W3Zn3O8 (R-3m)

W3Zn3O8 was built from Mo3Zn3O8 (C2/m) by replacing Mo by W.

How was it computed?
We optimised the atoms and lattice with plane-wave r2SCAN in VASP, keeping the symmetry.

Computing times, on virtual CPUs of a shared Intel Xeon server
Method | k-points | One run
r2SCAN (VASP) | 7×7×7 | not given
r2SCAN (GPAW) | 7×7×7 | 11 min on 8 CPUs
TM (VASP) | 7×7×7 | not given
HSE06 (VASP) | 4×4×4 | not given
One run is the wall time to compute the 14-atom cell from scratch, at fixed geometry with those k-points, plus any analysis of its bands, orbitals and charges, which differs between methods.

A machine-learned potential finds that this structure, once disturbed, distorts and gains at least 13 meV per atom. The density of states is a broadened average over interpolated bands, and can be 20% or more from the value at the Fermi level itself.

Where are the atoms?
data_W3Zn3O8
_symmetry_space_group_name_H-M 'R-3m'
_symmetry_Int_Tables_number 166
_cell_length_a 5.604
_cell_length_b 5.604
_cell_length_c 16.828
_cell_angle_alpha 90
_cell_angle_beta 90
_cell_angle_gamma 120
loop_
_atom_site_label
_atom_site_fract_x
_atom_site_fract_y
_atom_site_fract_z
O1 0.1577 0.3153 0.0863
O2 0 0 0.2503
Zn1 0 0 0
Zn2 0 0 0.3649
W1 0 0.5 0.5

What does the calculation predict?
Formation energy (eV/atom): r2SCAN gives −1.636
Volume per atom (Å³): r2SCAN gives 10.90
Density of states within 0.4 eV of E_F (states/eV per atom): r2SCAN gives 0.28

It has no band gap in r2SCAN, and the states at the Fermi level are mainly W d. The machine-learned potential PET-OMat-S has no result, as it relaxes the parent to another structure.